Crystal record: YNi2Ga2C (I4/mmm)

This crystal was derived from YNi2B2C (I4/mmm) by replacing B by Ga.

How was it computed?
We optimised the atoms and lattice with plane-wave PBE in VASP, keeping the symmetry. For comparison we relaxed it with the machine-learned potential PET-OMat-S.

Computing times, on virtual CPUs of a shared server
Method | k-points | One run
PBE (VASP) | 11×11×11 | 2.2 min on 4 CPUs
SCAN (VASP) | 11×11×11 | 6.9 min on 6 CPUs
PET-OMat-S | n/a | under 1 s on 1 CPU
One run is the wall time to compute the 6-atom cell from scratch, at fixed geometry with those k-points, plus any analysis of its bands, orbitals and charges, which differs between methods.

The cell's proportions changed by 32% as it relaxed. The properties listed below are for a state with no moment on Ni. The formation energy's elemental references include diamond-cubic C. The plasma energy is the unscreened one, from the bands' slopes on the Fermi surface, which was sampled on a fine grid of its own, and not on the k-mesh. It is not the plasmon's energy, which is shifted by transitions between bands. Among metals that have been measured, Drude fits to optical data mostly come within 10% of such values for simple and noble metals. They are up to about 40% lower for transition metals and their compounds, and lower still for strongly correlated ones. The mean over directions is a root mean square. The product ρλ of resistivity and mean free path follows from the Fermi surface alone, which was sampled on a fine grid of its own, and not on the k-mesh. It assumes one mean free path λ for all electrons, and gives neither ρ nor λ by itself. The smaller it is, the less resistivity a thin film's or wire's surfaces add. As a guide to real films it is rough: among metals that have been measured, fits to resistivity against thickness match it for some, and are larger for most, at times tenfold. The mean over directions is a harmonic one.

Where are the atoms?
data_YNi2Ga2C
_symmetry_space_group_name_H-M 'I4/mmm'
_symmetry_Int_Tables_number 139
_cell_length_a 3.618
_cell_length_b 3.618
_cell_length_c 14.078
_cell_angle_alpha 90
_cell_angle_beta 90
_cell_angle_gamma 90
loop_
_atom_site_label
_atom_site_fract_x
_atom_site_fract_y
_atom_site_fract_z
Ga1 0 0 0.139
C1 0 0 0
Ni1 0 0.5 0.25
Y1 0 0 0.5

What does the calculation predict?
Property | Method and value
Formation energy (eV/atom) | PBE gives −0.239, PET-OMat-S gives −0.244
Volume per atom (Å³) | PBE gives 15.36, PET-OMat-S gives 15.25
Drude plasma energy (mean over directions), in eV | PBE gives 3.97
Resistivity times mean free path, ρλ (mean over directions), in 10⁻¹⁶ Ω m² | PBE gives 14.2

It has no band gap in PBE.

What is known of its stability?
At 0 K, PET-OMat-S finds it unstable, with imaginary vibration in a supercell of 24 atoms (down to 85i cm⁻¹).